Relaxed structures: PtSn

In PtSn, a fraction x of the Sn atoms was replaced by Pb. Every composition used one cell of 12 atoms with 6 of these sites, and the atoms and the lattice relaxed.

PtSn (P63/mmc), relaxed in MS-B86bl (VASP):
{"group": "P6_3/mmc", "cell": {"a": 4.138, "c": 5.422}, "sites": [["Pt", "2a", 0, 0, 0], ["Sn", "2d", "1/3", "2/3", 0.75]]}

Pt3Sn2Pb (R32), relaxed in r2SCAN+SOC (our DFT code):
{"group": "R32", "cell": {"a": 7.26, "c": 16.446}, "sites": [["Pb", "6c", 0, 0, 0.168], ["Pt", "18f", 0.0027, 0.6795, 0.5846], ["Sn", "3b", 0, 0, 0.5], ["Sn", "9d", 0, 0.3323, 0]]}

Pt2SnPb (P-6m2), relaxed in r2SCAN (our DFT code):
{"group": "P-6m2", "cell": {"a": 4.219, "c": 5.514}, "sites": [["Pb", "1f", "2/3", "1/3", 0.5], ["Pt", "2g", 0, 0, 0.2441], ["Sn", "1c", "1/3", "2/3", 0]]}

Pt2SnPb (P-6m2), relaxed in PBEsol (our DFT code):
{"group": "P-6m2", "cell": {"a": 4.202, "c": 5.473}, "sites": [["Pb", "1f", "2/3", "1/3", 0.5], ["Pt", "2g", 0, 0, 0.2446], ["Sn", "1c", "1/3", "2/3", 0]]}

Pt2SnPb (P-6m2), relaxed in LDA (VASP):
{"group": "P-6m2", "cell": {"a": 4.172, "c": 5.447}, "sites": [["Pb", "1f", "2/3", "1/3", 0.5], ["Pt", "2g", 0, 0, 0.2449], ["Sn", "1c", "1/3", "2/3", 0]]}

Pt2SnPb (P-6m2), relaxed in MS-B86bl (VASP):
{"group": "P-6m2", "cell": {"a": 4.214, "c": 5.466}, "sites": [["Pb", "1f", "2/3", "1/3", 0.5], ["Pt", "2g", 0, 0, 0.2445], ["Sn", "1c", "1/3", "2/3", 0]]}

Pt2SnPb (P-6m2), relaxed in r2SCAN+SOC (our DFT code):
{"group": "P-6m2", "cell": {"a": 4.21, "c": 5.505}, "sites": [["Pb", "1e", "2/3", "1/3", 0], ["Pt", "2g", 0, 0, 0.2557], ["Sn", "1d", "1/3", "2/3", 0.5]]}

Pt2SnPb (P-6m2), relaxed in HSE06 (our DFT code):
{"group": "P-6m2", "cell": {"a": 4.202, "c": 5.501}, "sites": [["Pb", "1e", "2/3", "1/3", 0], ["Pt", "2g", 0, 0, 0.2554], ["Sn", "1d", "1/3", "2/3", 0.5]]}

Pt2SnPb (P-6m2), relaxed in HISS (our DFT code):
{"group": "P-6m2", "cell": {"a": 4.179, "c": 5.493}, "sites": [["Pb", "1f", "2/3", "1/3", 0.5], ["Pt", "2g", 0, 0, 0.2447], ["Sn", "1c", "1/3", "2/3", 0]]}

Pt2SnPb (P-6m2), relaxed in WC (SIESTA):
{"group": "P-6m2", "cell": {"a": 4.23, "c": 5.483}, "sites": [["Pb", "1e", "2/3", "1/3", 0], ["Pt", "2g", 0, 0, 0.2557], ["Sn", "1d", "1/3", "2/3", 0.5]]}

Pt6SnPb5 (R32), relaxed in PBEsol (our DFT code):
{"group": "R32", "cell": {"a": 7.391, "c": 16.417}, "sites": [["Pb", "6c", 0, 0, 0.1679], ["Pb", "9d", 0, 0.6698, 0], ["Pt", "18f", 0.001, 0.322, 0.5828], ["Sn", "3b", 0, 0, 0.5]]}

Pt6SnPb5 (R32), relaxed in r2SCAN+SOC (our DFT code):
{"group": "R32", "cell": {"a": 7.41, "c": 16.513}, "sites": [["Pb", "6c", 0, 0, 0.1685], ["Pb", "9d", 0, 0.669, 0], ["Pt", "18f", 0.0021, 0.3213, 0.5827], ["Sn", "3b", 0, 0, 0.5]]}

Pt6SnPb5 (R32), relaxed in HSE06 (our DFT code):
{"group": "R32", "cell": {"a": 7.394, "c": 16.508}, "sites": [["Pb", "6c", 0, 0, 0.168], ["Pb", "9d", 0, 0.6694, 0], ["Pt", "18f", 0.0012, 0.3219, 0.5827], ["Sn", "3b", 0, 0, 0.5]]}

PtPb (P63/mmc), relaxed in LDA (VASP):
{"group": "P6_3/mmc", "cell": {"a": 4.259, "c": 5.454}, "sites": [["Pb", "2c", "1/3", "2/3", 0.25], ["Pt", "2a", 0, 0, 0]]}

PtPb (P63/mmc), relaxed in MS-B86bl (VASP):
{"group": "P6_3/mmc", "cell": {"a": 4.31, "c": 5.474}, "sites": [["Pb", "2d", "1/3", "2/3", 0.75], ["Pt", "2a", 0, 0, 0]]}

PtPb (P63/mmc), relaxed in r2SCAN+SOC (our DFT code):
{"group": "P6_3/mmc", "cell": {"a": 4.303, "c": 5.514}, "sites": [["Pb", "2c", "1/3", "2/3", 0.25], ["Pt", "2a", 0, 0, 0]]}

PtPb (P63/mmc), relaxed in HSE06 (our DFT code):
{"group": "P6_3/mmc", "cell": {"a": 4.296, "c": 5.511}, "sites": [["Pb", "2c", "1/3", "2/3", 0.25], ["Pt", "2a", 0, 0, 0]]}
